Relaxed structures: Ag3AsS3

In Ag3AsS3, every As atom was replaced by P or Bi. Each began in the structure of Ag3AsS3, and the atoms and the lattice relaxed within its symmetry.

Ag3PS3 (R3c), relaxed in PBE (VASP):
{"group": "R3c", "cell": {"a": 10.474, "c": 9.825}, "sites": [["Ag", "18b", 0.038, 0.4169, 0.0177], ["P", "6a", 0, 0, 0.116], ["S", "18b", 0.2124, 0.1052, 0.0164]]}

Ag3BiS3 (R3c), relaxed in PBE (VASP):
{"group": "R3c", "cell": {"a": 11.229, "c": 9.132}, "sites": [["Ag", "18b", 0.0365, 0.2954, 0.3447], ["Bi", "6a", 0, 0, 0.1581], ["S", "18b", 0.2151, 0.4374, 0.6753]]}

Ag3PS3 (R3c), held on the lattice of Ag3AsS3, relaxed in r2SCAN (VASP):
{"group": "R3c", "cell": {"a": 10.716, "c": 9.151}, "sites": [["Ag", "18b", 0.0337, 0.417, 0.0198], ["P", "6a", 0, 0, 0.1185], ["S", "18b", 0.2072, 0.0992, 0.0135]]}

Ag3PS3 (R3c), held on the lattice of Ag3AsS3, relaxed in PBE (VASP):
{"group": "R3c", "cell": {"a": 10.742, "c": 9.573}, "sites": [["Ag", "18b", 0.0307, 0.4127, 0.0206], ["P", "6a", 0, 0, 0.1143], ["S", "18b", 0.2091, 0.1026, 0.5141]]}
